Crystal record: RbLaF4 (P4/mmm)

The starting structure is a calculated one from the Alexandria database (agm003749171).

We optimised the atoms and lattice with plane-wave r2SCAN in VASP, keeping the symmetry. We then ran the hybrid HSE06 (VASP) on the result. For comparison we relaxed it with PBEsol (GPAW).

Computing times, on virtual CPUs of a shared Intel Xeon server
Method | k-points | One run
r2SCAN (VASP) | 7×7×4 | not given
PBEsol (GPAW) | 7×7×4 | 90 s on 2 CPUs
MS2 (GPAW) | 7×7×4 | 4.1 min on 2 CPUs
TM (VASP) | 7×7×4 | not given
RS-DDH (VASP) | 4×4×3 | not given
HSE06 (VASP) | 4×4×3 | not given
HSE06+BSE (VASP) | 5×5×3 | not given
One run is the wall time to compute the 6-atom cell from scratch, at fixed geometry with those k-points, plus any analysis of its bands, orbitals and charges, which differs between methods. One run of RS-DDH (VASP) leaves out the run for its permittivity. Semilocal runs correct the energies, forces and stresses of HSE06 (VASP) for a coarse k-mesh, and a single run's time leaves them out. The time of a method with +BSE in its name includes its semilocal bands and screening, but not the run whose gap it borrows.

For the thermal conductivity, force constants were fitted to randomly displaced supercells, with k-meshes of their own, for the phonons' Boltzmann equation with three-phonon, four-phonon and isotope scattering. The crystal is perfect, ordered and at its 0 K volume, and conduction and scattering by electrons are left out. With r2SCAN or PBEsol, half of about 90 measured crystals came within a fifth and nine in ten within a factor of 2, not counting the softest and most anharmonic, for which no value is given. Heat that tunnels between modes is added, by Wigner's formula. Where no program gave Born charges under r2SCAN, PBEsol's were used, which in eleven tests changed a value by up to 4%. A learned potential lacks long-range dipole forces, and is typically 10 to 25% from DFT. The HSE06 k-mesh is coarse, which can put its gap about 0.05 eV off.

Tetragonal, P4/mmm (No. 123), with a = 4.092 Å, c = 6.536 Å
F 4i (0, 1/2, 0.296)
Rb 1a (0, 0, 0)
La 1d (1/2, 1/2, 1/2)

At 0 K, r2SCAN finds no imaginary vibration at the zone centre.

Band gap (eV): r2SCAN gives 7.12, HSE06 gives 8.60, PBEsol gives 6.49
Formation energy (eV/atom): r2SCAN gives −4.018, PBEsol gives −3.693
Volume per atom (Å³): r2SCAN gives 18.24, PBEsol gives 17.94
Mean lattice thermal conductivity at 300 K (W/(m K)): r2SCAN gives 4.13, PBEsol gives 3.57
Bulk modulus (GPa): PBEsol gives 57

In r2SCAN the gap is nearly direct; the valence edge is mainly F p; the conduction edge is mainly La f. The hybrid RS-DDH in the program VASP disagrees on the band gap, giving 10.93 eV.